Relaxed structures from a DFT study of As on B's site in BP (F-43m)

They can include metastable forms, forms that only their symmetry keeps from distorting, and reference structures, such as a clean host or a free molecule. Many lattices were held, and may come from another functional.

A supercell with the defect (1 As, 31 B and 32 P atoms, charge +1, net moment 1 μB), relaxed in r2SCAN:
64
Lattice="0 9.0641 0 -9.0641 0 0 0 0 9.0641" pbc="T T T"
B -4.532 0 0.001
As 0 0 0.002
B -2.302 2.301 0.011
B -4.532 4.532 0.001
B 0 4.532 0.001
B -6.763 6.762 0.011
P -3.405 1.134 1.135
P -5.648 3.416 1.137
P -1.134 3.405 1.135
P -3.416 5.648 1.137
P -7.93 5.659 1.135
P -5.659 7.93 1.135
P -7.765 1.299 1.3
P -1.299 7.765 1.3
B -2.302 0.009 2.303
B -4.53 2.268 2.27
B -0.009 2.302 2.303
B -6.796 4.535 2.27
B -2.268 4.529 2.27
B -9.055 6.762 2.303
B -4.535 6.796 2.27
B -6.763 9.055 2.303
P -5.648 1.136 3.418
P -1.134 1.134 3.406
P -7.928 3.416 3.418
P -3.399 3.399 3.4
P -1.136 5.648 3.418
P -5.665 5.665 3.4
P -7.93 7.93 3.406
P -3.416 7.928 3.418
B -4.532 0 4.533
B 0 0 4.533
B -6.796 2.268 4.536
B -2.268 2.268 4.531
B -4.532 4.532 4.533
B 0 4.532 4.533
B -6.796 6.796 4.531
B -2.268 6.796 4.536
P -3.416 1.136 5.649
P -1.136 3.416 5.649
P -7.928 5.648 5.649
P -5.648 7.928 5.649
P -7.93 1.134 5.66
P -5.665 3.399 5.667
P -3.399 5.665 5.667
P -1.134 7.93 5.66
B -6.763 0.009 6.764
B -9.055 2.301 6.764
B -4.535 2.268 6.797
B -6.796 4.529 6.797
B -2.268 4.534 6.797
B -4.53 6.796 6.797
B -0.01 6.763 6.764
B -2.302 9.055 6.764
P -1.298 1.298 7.767
P -7.766 7.766 7.767
P -5.659 1.134 7.932
P -7.93 3.405 7.932
P -3.416 3.416 7.929
P -5.648 5.648 7.929
P -1.134 5.659 7.932
P -3.405 7.93 7.932
B -6.763 2.301 9.056
B -2.302 6.762 9.056

A supercell with the defect (1 As, 107 B and 108 P atoms, charge +1, net moment 1 μB), relaxed in r2SCAN:
216
Lattice="0 13.5962 0 -13.5962 0 0 0 0 13.5962" pbc="T T T"
B -9.057 -0.001 0.001
B -4.54 0.001 -0.001
B -6.798 2.268 0
B -2.311 2.31 0.008
B -4.549 4.549 0.002
B -0.001 4.539 0.001
B -11.328 6.798 0
B -6.798 6.799 -0.001
B -2.268 6.798 0
B -9.047 9.048 0.002
B 0.001 9.056 -0.001
B -11.286 11.285 0.008
B -6.798 11.328 0
P -7.927 1.134 1.136
P -3.413 1.135 1.134
P -10.17 3.426 1.14
P -5.67 3.403 1.134
P -1.136 3.411 1.136
P -12.462 5.669 1.136
P -7.925 5.671 1.135
P -3.403 5.669 1.134
P -10.194 7.927 1.134
P -5.671 7.925 1.135
P -1.135 7.926 1.135
P -12.461 10.183 1.134
P -7.927 10.193 1.134
P -3.425 10.171 1.138
P -10.185 12.46 1.136
P -5.67 12.461 1.135
P -12.29 1.307 1.317
P -1.289 12.307 1.289
B -6.798 0 2.268
B -2.303 0.012 2.303
B -9.054 2.269 2.27
B -4.537 2.27 2.269
B -0.008 2.31 2.311
B -11.327 4.542 2.27
B -6.797 4.535 2.268
B -2.27 4.538 2.27
B -9.061 6.799 2.268
B -4.534 6.798 2.268
B 0 6.798 2.268
B -11.326 9.059 2.269
B -6.798 9.062 2.268
B -2.268 9.056 2.268
B -13.584 11.293 2.303
B -9.059 11.326 2.27
B -4.54 11.328 2.268
B -11.286 13.588 2.311
P -10.168 1.137 3.429
P -5.669 1.134 3.403
P -1.134 1.135 3.413
P -12.459 3.428 3.429
P -7.927 3.403 3.404
P -3.401 3.401 3.401
P -10.194 5.669 3.404
P -5.665 5.665 3.401
P -1.134 5.669 3.403
P -12.462 7.927 3.403
P -7.931 7.931 3.401
P -3.403 7.927 3.403
P -10.196 10.195 3.401
P -5.669 10.193 3.403
P -1.138 10.171 3.425
P -12.461 12.462 3.413
P -7.927 12.462 3.403
P -3.425 12.459 3.425
B -4.546 0.004 4.546
B 0.001 0.001 4.54
B -11.326 2.27 4.541
B -6.797 2.268 4.535
B -2.269 2.27 4.537
B -9.063 4.534 4.534
B -4.533 4.534 4.533
B -0.002 4.549 4.549
B -11.328 6.799 4.535
B -6.798 6.798 4.533
B -2.268 6.798 4.534
B -13.592 9.051 4.546
B -9.063 9.063 4.533
B -4.533 9.063 4.533
B -11.326 11.327 4.537
B -6.798 11.329 4.534
B -2.268 11.328 4.54
B -9.047 13.594 4.549
P -12.461 1.135 5.67
P -7.925 1.134 5.672
P -3.403 1.134 5.669
P -10.194 3.402 5.671
P -5.666 3.401 5.666
P -1.134 3.403 5.67
P -12.463 5.671 5.672
P -7.931 5.666 5.666
P -3.401 5.665 5.665
P -10.196 7.93 5.666
P -5.666 7.93 5.666
P -1.135 7.925 5.671
P -12.462 10.193 5.669
P -7.931 10.195 5.665
P -3.403 10.193 5.669
P -10.194 12.462 5.67
P -5.671 12.461 5.671
P -1.135 12.461 5.67
B -11.328 0 6.798
B -6.798 0.001 6.798
B -2.268 0 6.798
B -9.062 2.268 6.799
B -4.535 2.268 6.797
B 0 2.268 6.798
B -11.328 4.535 6.799
B -6.798 4.533 6.798
B -2.268 4.535 6.797
B -9.063 6.798 6.798
B -4.533 6.798 6.798
B 0.001 6.799 6.798
B -11.328 9.061 6.797
B -6.798 9.063 6.798
B -2.268 9.062 6.798
B -9.061 11.328 6.797
B -4.534 11.329 6.798
B 0 11.328 6.798
P -10.194 1.133 7.928
P -5.672 1.134 7.925
P -1.136 1.134 7.927
P -12.463 3.402 7.928
P -7.931 3.4 7.931
P -3.404 3.403 7.927
P -10.196 5.665 7.931
P -5.666 5.666 7.931
P -1.135 5.671 7.925
P -12.463 7.924 7.925
P -7.931 7.93 7.931
P -3.401 7.931 7.931
P -10.194 10.193 7.927
P -5.665 10.195 7.931
P -1.134 10.193 7.927
P -12.462 12.461 7.927
P -7.925 12.461 7.925
P -3.403 12.462 7.927
B -9.049 0.002 9.049
B -13.594 4.547 9.049
B -0.002 9.048 9.047
B -4.549 13.594 9.047
B -0.001 -0.001 9.057
B -11.327 2.269 9.061
B -6.799 2.268 9.062
B -2.27 2.269 9.054
B -9.063 4.533 9.063
B -4.534 4.534 9.063
B -11.328 6.797 9.062
B -6.798 6.798 9.063
B -2.268 6.799 9.061
B -9.063 9.063 9.063
B -4.533 9.063 9.063
B -11.327 11.326 9.054
B -6.797 11.328 9.061
B -2.27 11.326 9.059
P -12.464 1.132 10.187
P -7.928 1.133 10.194
P -3.429 1.137 10.168
P -10.197 3.399 10.197
P -5.671 3.402 10.194
P -1.14 3.426 10.17
P -12.463 5.668 10.194
P -7.931 5.665 10.196
P -3.404 5.669 10.194
P -10.194 7.926 10.194
P -5.666 7.93 10.196
P -1.134 7.927 10.194
P -12.459 10.168 10.168
P -7.927 10.193 10.194
P -3.401 10.195 10.196
P -10.17 12.457 10.17
P -5.67 12.462 10.194
P -1.136 12.46 10.185
B -11.29 0.007 11.29
B -6.798 0 11.328
B -13.589 2.307 11.29
B -9.061 2.269 11.327
B -4.541 2.27 11.326
B -11.327 4.535 11.327
B -6.799 4.535 11.328
B -2.27 4.542 11.327
B -9.062 6.797 11.328
B -4.535 6.799 11.328
B 0 6.798 11.328
B -11.326 9.055 11.326
B -6.797 9.061 11.328
B -2.269 9.059 11.326
B -9.054 11.326 11.327
B -4.537 11.327 11.326
B -0.008 11.285 11.286
B -2.311 13.588 11.286
P -1.317 1.307 12.29
P -12.29 12.279 12.29
P -10.187 1.132 12.464
P -5.67 1.135 12.461
P -12.464 3.409 12.464
P -7.928 3.402 12.463
P -3.429 3.428 12.459
P -10.194 5.668 12.463
P -5.672 5.671 12.463
P -1.136 5.669 12.462
P -12.461 7.926 12.461
P -7.925 7.924 12.463
P -3.403 7.927 12.462
P -10.168 10.168 12.459
P -5.669 10.193 12.462
P -1.134 10.183 12.461
P -7.927 12.461 12.462
P -3.413 12.462 12.461
As -13.585 0.011 13.585
B -11.29 2.307 13.589
B -9.049 4.547 13.594
B -4.546 9.051 13.592
B -2.303 11.293 13.584

A supercell with the defect (1 As, 31 B and 32 P atoms, charge +1, net moment 1 μB), relaxed in HSE06 with r2SCAN's correction to the forces for the k-mesh:
64
Lattice="0 9.0329 0 -9.0329 0 0 0 0 9.0329" pbc="T T T"
B -2.293 2.295 0.009
B -6.737 6.74 0.009
P -3.395 1.129 1.131
P -5.63 3.403 1.134
P -1.131 3.393 1.131
P -7.904 5.638 1.131
P -3.405 5.628 1.133
P -5.64 7.901 1.131
P -7.739 1.294 1.297
P -1.295 7.738 1.295
B -2.292 0.012 2.292
B -4.513 2.262 2.259
B -0.009 2.296 2.293
B -6.771 4.52 2.259
B -2.259 4.516 2.259
B -9.021 6.741 2.292
B -4.517 6.774 2.259
B -6.737 9.023 2.293
P -5.63 1.131 3.406
P -1.131 1.129 3.395
P -7.902 3.403 3.406
P -3.388 3.386 3.388
P -5.647 5.644 3.388
P -1.133 5.628 3.405
P -7.904 7.902 3.395
P -3.405 7.899 3.405
B -9.032 0.001 4.515
B -4.515 0.001 4.515
B -6.771 2.261 4.517
B -2.259 2.262 4.513
B -9.032 4.518 4.515
B -4.515 4.518 4.515
B -6.771 6.774 4.513
B -2.259 6.774 4.517
P -7.905 1.128 5.641
P -3.406 1.131 5.63
P -5.647 3.386 5.647
P -1.134 3.403 5.63
P -7.902 5.627 5.63
P -3.388 5.644 5.647
P -5.63 7.899 5.63
P -1.131 7.901 5.64
B -6.738 0.012 6.738
B -9.021 2.295 6.738
B -0.009 6.74 6.737
B -2.293 9.023 6.737
B -4.517 2.261 6.771
B -6.772 4.515 6.771
B -2.259 4.52 6.771
B -4.513 6.774 6.771
P -1.296 1.293 7.74
P -7.74 7.736 7.74
P -5.641 1.128 7.905
P -7.905 3.392 7.905
P -3.406 3.403 7.902
P -5.63 5.627 7.902
P -1.131 5.638 7.904
P -3.395 7.902 7.904
As -9.03 0.003 9.031
B -4.515 0.001 9.032
B -6.738 2.295 9.021
B -9.032 4.518 9.032
B -4.515 4.518 9.032
B -2.292 6.741 9.021

A supercell with the defect (1 As, 31 B and 32 P atoms, charge +1, net moment 1 μB), relaxed in PBEsol with r2SCAN's correction to the forces for the k-mesh:
64
Lattice="0 9.0421 0 -9.0421 0 0 0 0 9.0421" pbc="T T T"
B -2.294 2.298 0.01
B -6.744 6.748 0.01
As -0.008 9.034 0.008
P -3.398 1.13 1.132
P -5.636 3.406 1.135
P -1.132 3.396 1.132
P -7.912 5.644 1.132
P -3.411 5.631 1.136
P -5.646 7.91 1.132
P -7.743 1.299 1.296
P -1.314 7.728 1.314
B -2.298 0.013 2.298
B -4.517 2.264 2.261
B -0.01 2.298 2.294
B -6.779 4.525 2.261
B -2.261 4.52 2.261
B -9.029 6.744 2.298
B -4.522 6.781 2.261
B -6.744 9.033 2.294
P -5.635 1.133 3.409
P -1.132 1.13 3.398
P -7.909 3.407 3.409
P -3.392 3.389 3.392
P -1.136 5.631 3.411
P -5.653 5.651 3.392
P -7.912 7.91 3.398
P -3.411 7.906 3.411
B -9.04 0.002 4.519
B -4.521 0.001 4.521
B -6.777 2.265 4.52
B -2.261 2.264 4.517
B -9.041 4.522 4.521
B -4.519 4.523 4.519
B -6.779 6.781 4.517
B -2.261 6.781 4.522
P -7.911 1.131 5.644
P -3.409 1.133 5.635
P -1.135 3.406 5.636
P -7.909 5.633 5.635
P -5.636 7.907 5.636
P -1.132 7.91 5.646
P -5.652 3.39 5.652
P -3.392 5.651 5.653
B -6.744 0.016 6.744
B -9.027 2.299 6.744
B -0.01 6.748 6.744
B -2.294 9.032 6.744
B -4.52 2.265 6.777
B -6.777 4.522 6.777
B -2.261 4.525 6.779
B -4.517 6.781 6.779
P -1.296 1.298 7.744
P -7.744 7.747 7.744
P -5.644 1.131 7.911
P -7.911 3.398 7.911
P -3.409 3.407 7.909
P -5.635 5.633 7.909
P -1.132 5.644 7.912
P -3.398 7.91 7.912
B -4.519 0.002 9.04
B -6.743 2.299 9.027
B -9.04 4.523 9.04
B -4.521 4.522 9.041
B -2.298 6.745 9.029
